Relaxed structures: Ba3Sn2

In Ba3Sn2, every Sn atom was replaced by Si, Ge or Pb. Each began in the structure of Ba3Sn2, and the atoms and the lattice relaxed within its symmetry.

Ba3Sn2 (P43212), relaxed in PBEsol (GPAW):
{"group": "P4_32_12", "cell": {"a": 6.558, "c": 17.812}, "sites": [["Ba", "4a", 0.1742, 0.8258, 0.75], ["Ba", "8b", 0.0844, 0.6594, 0.3649], ["Sn", "8b", 0.0876, 0.8279, 0.9526]]}

Ba3Sn2 (P43212), relaxed in PBE+D3(BJ) (CP2K):
{"group": "P4_32_12", "cell": {"a": 6.647, "c": 18.024}, "sites": [["Ba", "4a", 0.1722, 0.8278, 0.75], ["Ba", "8b", 0.0869, 0.6588, 0.3648], ["Sn", "8b", 0.0895, 0.8264, 0.9521]]}

Ba3Si2 (P43212), relaxed in PBE+D3(BJ) (CP2K):
{"group": "P4_32_12", "cell": {"a": 6.224, "c": 16.956}, "sites": [["Ba", "4a", 0.1612, 0.8388, 0.75], ["Ba", "8b", 0.078, 0.6452, 0.3635], ["Si", "8b", 0.0777, 0.8575, 0.957]]}

Ba3Ge2 (P43212), relaxed in PBE+D3(BJ) (CP2K):
{"group": "P4_32_12", "cell": {"a": 6.352, "c": 17.249}, "sites": [["Ba", "4a", 0.1656, 0.8344, 0.75], ["Ba", "8b", 0.082, 0.649, 0.3627], ["Ge", "8b", 0.0839, 0.8467, 0.9547]]}

Ba3Pb2 (P43212), relaxed in PBEsol (GPAW):
{"group": "P4_32_12", "cell": {"a": 6.646, "c": 17.972}, "sites": [["Ba", "4a", 0.1784, 0.8216, 0.75], ["Ba", "8b", 0.0886, 0.6633, 0.3639], ["Pb", "8b", 0.0926, 0.8201, 0.9513]]}

Ba3Pb2 (P43212), relaxed in PBE+D3(BJ) (CP2K):
{"group": "P4_32_12", "cell": {"a": 6.776, "c": 18.305}, "sites": [["Ba", "4a", 0.1751, 0.8249, 0.75], ["Ba", "8b", 0.0909, 0.6618, 0.3635], ["Pb", "8b", 0.0947, 0.8202, 0.9509]]}

Ba3Ge2 (P43212), held on the lattice of Ba3Sn2, relaxed in PBEsol (GPAW):
{"group": "P4_32_12", "cell": {"a": 6.558, "c": 17.812}, "sites": [["Ba", "4a", 0.1749, 0.8251, 0.75], ["Ba", "8b", 0.0814, 0.6498, 0.359], ["Ge", "8b", 0.082, 0.8524, 0.9556]]}

Ba3Ge2 (P43212), held on the lattice of Ba3Sn2, relaxed in PBE+D3(BJ) (CP2K):
{"group": "P4_32_12", "cell": {"a": 6.647, "c": 18.023}, "sites": [["Ba", "4a", 0.171, 0.829, 0.75], ["Ba", "8b", 0.0837, 0.6475, 0.3591], ["Ge", "8b", 0.0834, 0.8518, 0.955]]}
